Relaxed structures: Sr2Zn3Al5

Biaxial strain was applied to Sr2Zn3Al5 in the (110) plane. Positive strain is tensile. The atoms and the rest of the lattice relaxed, so that the only stress is the imposed one.

Sr2Zn3Al5 (P-4m2), relaxed in PBEsol (VASP):
{"group": "P-4m2", "cell": {"a": 4.31, "c": 11.077}, "sites": [["Al", "1b", 0.5, 0.5, 0], ["Al", "1c", 0.5, 0.5, 0.5], ["Al", "1d", 0, 0, 0.5], ["Al", "2g", 0, 0.5, 0.6443], ["Sr", "2g", 0, 0.5, 0.2443], ["Zn", "1a", 0, 0, 0], ["Zn", "2g", 0, 0.5, 0.8726]]}

Sr2Zn3Al5 (P-4m2), relaxed in r2SCAN-L (VASP):
{"group": "P-4m2", "cell": {"a": 4.326, "c": 11.13}, "sites": [["Al", "1b", 0.5, 0.5, 0], ["Al", "1c", 0.5, 0.5, 0.5], ["Al", "1d", 0, 0, 0.5], ["Al", "2g", 0, 0.5, 0.6408], ["Sr", "2g", 0, 0.5, 0.2457], ["Zn", "1a", 0, 0, 0], ["Zn", "2g", 0, 0.5, 0.8706]]}

Sr2Zn3Al5 (P-4m2), -3% biaxial strain in the (110) plane, relaxed in r2SCAN (VASP):
{"group": "C222", "cell": {"a": 5.953, "b": 6.284, "c": 10.822}, "sites": [["Al", "2b", 0, 0.5, 0], ["Al", "2c", 0, 0.5, 0.5], ["Al", "2d", 0, 0, 0.5], ["Al", "4k", 0.25, 0.25, 0.3574], ["Sr", "4k", 0.25, 0.25, 0.7558], ["Zn", "2a", 0, 0, 0], ["Zn", "4k", 0.25, 0.25, 0.1263]]}

Sr2Zn3Al5 (P-4m2), -3% biaxial strain in the (110) plane, relaxed in PBEsol (VASP):
{"group": "C222", "cell": {"a": 5.912, "b": 6.249, "c": 10.744}, "sites": [["Al", "2b", 0, 0.5, 0], ["Al", "2c", 0, 0.5, 0.5], ["Al", "2d", 0, 0, 0.5], ["Al", "4k", 0.25, 0.25, 0.3555], ["Sr", "4k", 0.25, 0.25, 0.7558], ["Zn", "2a", 0, 0, 0], ["Zn", "4k", 0.25, 0.25, 0.1256]]}

Sr2Zn3Al5 (P-4m2), -3% biaxial strain in the (110) plane, relaxed in r2SCAN-L (VASP):
{"group": "C222", "cell": {"a": 5.934, "b": 6.269, "c": 10.796}, "sites": [["Al", "2b", 0, 0.5, 0], ["Al", "2c", 0, 0.5, 0.5], ["Al", "2d", 0, 0, 0.5], ["Al", "4k", 0.25, 0.25, 0.3586], ["Sr", "4k", 0.25, 0.25, 0.7548], ["Zn", "2a", 0, 0, 0], ["Zn", "4k", 0.25, 0.25, 0.1277]]}

Sr2Zn3Al5 (P-4m2), -1.5% biaxial strain in the (110) plane, relaxed in r2SCAN (VASP):
{"group": "C222", "cell": {"a": 6.045, "b": 6.209, "c": 10.99}, "sites": [["Al", "2b", 0, 0.5, 0], ["Al", "2c", 0, 0.5, 0.5], ["Al", "2d", 0, 0, 0.5], ["Al", "4k", 0.25, 0.25, 0.3576], ["Sr", "4k", 0.25, 0.25, 0.7555], ["Zn", "2a", 0, 0, 0], ["Zn", "4k", 0.25, 0.25, 0.1271]]}

Sr2Zn3Al5 (P-4m2), -1.5% biaxial strain in the (110) plane, relaxed in PBEsol (VASP):
{"group": "C222", "cell": {"a": 6.003, "b": 6.17, "c": 10.91}, "sites": [["Al", "2b", 0, 0.5, 0], ["Al", "2c", 0, 0.5, 0.5], ["Al", "2d", 0, 0, 0.5], ["Al", "4k", 0.25, 0.25, 0.3556], ["Sr", "4k", 0.25, 0.25, 0.7554], ["Zn", "2a", 0, 0, 0], ["Zn", "4k", 0.25, 0.25, 0.1267]]}

Sr2Zn3Al5 (P-4m2), -1.5% biaxial strain in the (110) plane, relaxed in r2SCAN-L (VASP):
{"group": "C222", "cell": {"a": 6.026, "b": 6.193, "c": 10.963}, "sites": [["Al", "2b", 0, 0.5, 0], ["Al", "2c", 0, 0.5, 0.5], ["Al", "2d", 0, 0, 0.5], ["Al", "4k", 0.25, 0.25, 0.3588], ["Sr", "4k", 0.25, 0.25, 0.7545], ["Zn", "2a", 0, 0, 0], ["Zn", "4k", 0.25, 0.25, 0.1284]]}

Sr2Zn3Al5 (P-4m2), +1.5% biaxial strain in the (110) plane, relaxed in r2SCAN (VASP):
{"group": "C222", "cell": {"a": 6.073, "b": 6.229, "c": 11.324}, "sites": [["Al", "2b", 0, 0.5, 0], ["Al", "2c", 0, 0.5, 0.5], ["Al", "2d", 0, 0, 0.5], ["Al", "4k", 0.25, 0.25, 0.6415], ["Sr", "4k", 0.25, 0.25, 0.2441], ["Zn", "2a", 0, 0, 0], ["Zn", "4k", 0.25, 0.25, 0.872]]}

Sr2Zn3Al5 (P-4m2), +1.5% biaxial strain in the (110) plane, relaxed in PBEsol (VASP):
{"group": "C222", "cell": {"a": 6.032, "b": 6.186, "c": 11.242}, "sites": [["Al", "2b", 0, 0.5, 0], ["Al", "2c", 0, 0.5, 0.5], ["Al", "2d", 0, 0, 0.5], ["Al", "4k", 0.25, 0.25, 0.6438], ["Sr", "4k", 0.25, 0.25, 0.2441], ["Zn", "2a", 0, 0, 0], ["Zn", "4k", 0.25, 0.25, 0.8722]]}

Sr2Zn3Al5 (P-4m2), +1.5% biaxial strain in the (110) plane, relaxed in r2SCAN-L (VASP):
{"group": "C222", "cell": {"a": 6.056, "b": 6.209, "c": 11.297}, "sites": [["Al", "2b", 0, 0.5, 0], ["Al", "2c", 0, 0.5, 0.5], ["Al", "2d", 0, 0, 0.5], ["Al", "4k", 0.25, 0.25, 0.6406], ["Sr", "4k", 0.25, 0.25, 0.2451], ["Zn", "2a", 0, 0, 0], ["Zn", "4k", 0.25, 0.25, 0.8707]]}

Sr2Zn3Al5 (P-4m2), +3% biaxial strain in the (110) plane, relaxed in r2SCAN (VASP):
{"group": "C222", "cell": {"a": 6.021, "b": 6.321, "c": 11.492}, "sites": [["Al", "2b", 0, 0.5, 0], ["Al", "2c", 0, 0.5, 0.5], ["Al", "2d", 0, 0, 0.5], ["Al", "4k", 0.25, 0.25, 0.6409], ["Sr", "4k", 0.25, 0.25, 0.2434], ["Zn", "2a", 0, 0, 0], ["Zn", "4k", 0.25, 0.25, 0.8721]]}

Sr2Zn3Al5 (P-4m2), +3% biaxial strain in the (110) plane, relaxed in PBEsol (VASP):
{"group": "C222", "cell": {"a": 5.981, "b": 6.277, "c": 11.408}, "sites": [["Al", "2b", 0, 0.5, 0], ["Al", "2c", 0, 0.5, 0.5], ["Al", "2d", 0, 0, 0.5], ["Al", "4k", 0.25, 0.25, 0.6432], ["Sr", "4k", 0.25, 0.25, 0.2435], ["Zn", "2a", 0, 0, 0], ["Zn", "4k", 0.25, 0.25, 0.8723]]}

Sr2Zn3Al5 (P-4m2), +3% biaxial strain in the (110) plane, relaxed in r2SCAN-L (VASP):
{"group": "C222", "cell": {"a": 6.003, "b": 6.301, "c": 11.464}, "sites": [["Al", "2b", 0, 0.5, 0], ["Al", "2c", 0, 0.5, 0.5], ["Al", "2d", 0, 0, 0.5], ["Al", "4k", 0.25, 0.25, 0.6401], ["Sr", "4k", 0.25, 0.25, 0.2444], ["Zn", "2a", 0, 0, 0], ["Zn", "4k", 0.25, 0.25, 0.8709]]}

Sr2Zn3Al5 (P-4m2), +3% biaxial strain in the (110) plane, other dimensions held, relaxed in r2SCAN (VASP):
{"group": "C222", "cell": {"a": 6.137, "b": 6.321, "c": 11.492}, "sites": [["Al", "2b", 0, 0.5, 0], ["Al", "2c", 0, 0.5, 0.5], ["Al", "2d", 0, 0, 0.5], ["Al", "4k", 0.25, 0.25, 0.6404], ["Sr", "4k", 0.25, 0.25, 0.244], ["Zn", "2a", 0, 0, 0], ["Zn", "4k", 0.25, 0.25, 0.8722]]}

Sr2Zn3Al5 (P-4m2), +3% biaxial strain in the (110) plane, other dimensions held, relaxed in PBEsol (VASP):
{"group": "C222", "cell": {"a": 6.095, "b": 6.277, "c": 11.408}, "sites": [["Al", "2b", 0, 0.5, 0], ["Al", "2c", 0, 0.5, 0.5], ["Al", "2d", 0, 0, 0.5], ["Al", "4k", 0.25, 0.25, 0.6427], ["Sr", "4k", 0.25, 0.25, 0.244], ["Zn", "2a", 0, 0, 0], ["Zn", "4k", 0.25, 0.25, 0.8725]]}

Sr2Zn3Al5 (P-4m2), +3% biaxial strain in the (110) plane, other dimensions held, relaxed in r2SCAN-L (VASP):
{"group": "C222", "cell": {"a": 6.118, "b": 6.301, "c": 11.464}, "sites": [["Al", "2b", 0, 0.5, 0], ["Al", "2c", 0, 0.5, 0.5], ["Al", "2d", 0, 0, 0.5], ["Al", "4k", 0.25, 0.25, 0.6396], ["Sr", "4k", 0.25, 0.25, 0.245], ["Zn", "2a", 0, 0, 0], ["Zn", "4k", 0.25, 0.25, 0.8713]]}
